Computed properties of W2Ru2CN (Imm2)

This crystal was derived from Ti2Ru2CN (Imm2; itself made from Ti2N by substitution) by replacing Ti by W.

Structure relaxed by r2SCAN in our DFT code. Relaxed separately: PBEsol (our DFT code).

Computing times, on virtual CPUs of a shared AMD EPYC server
Method | k-points | One run
r2SCAN (our DFT code) | 13×13×13 | 3.6 min on 1 CPU
PBEsol (our DFT code) | 13×13×13 | 2.7 min on 1 CPU
mBEEF (VASP) | 13×13×13 | not given
r2SCAN+SOC (our DFT code) | 13×13×13 | 3.3 min on 2 CPUs
HSE06 (our DFT code) | 11×11×11 | 50 s on 12 CPUs
HSE12s+SOC (our DFT code) | 11×11×11 | 8.6 min on 16 CPUs
One run is the wall time to compute the 6-atom cell from scratch, at fixed geometry with those k-points, plus any analysis of its bands, orbitals and charges, which differs between methods.

The formation energy's elemental references include diamond-cubic C. The plasma energy is the unscreened one, from the bands' slopes on the Fermi surface, which was sampled on a fine grid of its own, and not on the k-mesh. It is not the plasmon's energy, which is shifted by transitions between bands. Among metals that have been measured, Drude fits to optical data mostly come within 10% of such values for simple and noble metals. They are up to about 40% lower for transition metals and their compounds, and lower still for strongly correlated ones. The mean over directions is a root mean square. Spin-orbit coupling can matter with W: in tests on metals with 5d elements, it lowered the plasma energy by 5% typically and 17% at most. The product ρλ of resistivity and mean free path follows from the Fermi surface alone, which was sampled on a fine grid of its own, and not on the k-mesh. It assumes one mean free path λ for all electrons, and gives neither ρ nor λ by itself. The smaller it is, the less resistivity a thin film's or wire's surfaces add. As a guide to real films it is rough: among metals that have been measured, fits to resistivity against thickness match it for some, and are larger for most, at times tenfold. The mean over directions is a harmonic one. Spin-orbit coupling can matter with W: in tests on W and Pt, it raised ρλ by 10 to 25%.

data_W2Ru2CN
_symmetry_space_group_name_H-M 'Imm2'
_symmetry_Int_Tables_number 44
_cell_length_a 3.993
_cell_length_b 4.175
_cell_length_c 8.611
_cell_angle_alpha 90
_cell_angle_beta 90
_cell_angle_gamma 90
loop_
_atom_site_label
_atom_site_fract_x
_atom_site_fract_y
_atom_site_fract_z
C1 0 0.5 0.2313
N1 0 0 0.0406
W1 0 0.5 0.4851
W2 0 0 0.2786
Ru1 0.5 0 0.4773
Ru2 0 0 0.7371

Property | r2SCAN | PBEsol
Formation energy (eV/atom) | 0.159 | 0.111
Volume per atom (Å³) | 11.96 | 11.78
Drude plasma energy (mean over directions), in eV | 3.48 | 3.53
Resistivity times mean free path, ρλ (mean over directions), in 10⁻¹⁶ Ω m² | 14.6 | 13.9

It has no band gap in r2SCAN, and the states at the Fermi level are mainly Ru d and W d. It has none in HSE06 or HSE12s+SOC either.

At 0 K, PBEsol finds it unstable, with imaginary vibration at the zone centre (down to 67i cm⁻¹). In r2SCAN it is unstable against its elements.